MnFe4PdCo2 (Pmmm)

This crystal was built from MnFe4PdNi2 (Pmmm; itself made from MnFe by substitution) by replacing Ni by Co.

Method
Structure relaxed by PBEsol in the program VASP. Also run on that structure: r2SCAN (VASP). Relaxed separately: the machine-learned potential MACE-MPA-0.

Computing times, on virtual CPUs of a shared Intel Xeon server
Method | k-points | One run
PBEsol (VASP) | 10×7×7 | not given
r2SCAN (VASP) | 10×7×7 | not given
MACE-MPA-0 | n/a | under 1 s on 1 CPU
PBEsol+DMFT (w2dynamics) | 12×6×6 | 17 min on 16 CPUs
One run is the wall time to compute the 8-atom cell from scratch, at fixed geometry with those k-points, plus any analysis of its bands, orbitals and charges, which differs between methods. DMFT's k-points and times are for primitive cells, which can have fewer atoms, and one run covers its bands and all the iterations of its loop.

The cell's proportions changed by 49% as it relaxed. The formation energy's elemental references include antiferromagnetic fcc Mn. The density of states is a broadened average over interpolated bands, and can be 20% or more from the value at the Fermi level itself. Bulk MnFe4PdCo2 was computed with parallel spins. At its relaxed geometry under PBEsol, one antiparallel start ends about 65 meV per magnetic atom higher, and no other order was tried.

Structure
The crystal is orthorhombic (Pmmm). Its primitive cell in fractional coordinates:
a, b, c = 2.822, 5.759, 5.729 Å; α, β, γ = 90°, 90°, 90°
Mn 0.5 0 0.5
Fe 0 0.7614 0.7617
Fe 0 0.7614 0.2383
Fe 0 0.2386 0.7617
Fe 0 0.2386 0.2383
Co 0.5 0 0
Co 0.5 0.5 0
Pd 0.5 0.5 0.5

Properties
Formation energy (eV/atom): PBEsol gives 0.089, MACE-MPA-0 gives 0.045
Spin moment per atom (μB): PBEsol gives 2.08, r2SCAN gives 2.37
Volume per atom (Å³): PBEsol gives 11.64, MACE-MPA-0 gives 12.36
Bulk modulus (GPa): MACE-MPA-0 gives 163
Density of states at E_F (states/eV per atom): PBEsol gives 1.02, r2SCAN gives 0.56

It has no band gap in PBEsol, and the states at the Fermi level are mainly Fe d and Mn d. Dynamical mean-field theory (PBEsol+DMFT in w2dynamics; U = 7.3 eV and J = 0.88 eV on Co d; U = 6.6 eV and J = 0.82 eV on Fe d; U = 6 eV and J = 0.76 eV on Mn d; U = 5.1 eV and J = 0.7 eV on Pd d) describes the paramagnet at 600 K. Such results depend on U and J. The paramagnet is a bad metal, in which d electrons of Mn and Fe scatter too strongly to form quasiparticles, so it has no mass enhancement. It has unscreened d moments of up to 2.6 μB.

Stability
At 0 K, MACE-MPA-0 finds no imaginary vibration in a supercell of 16 atoms. In PBEsol it is unstable against its elements.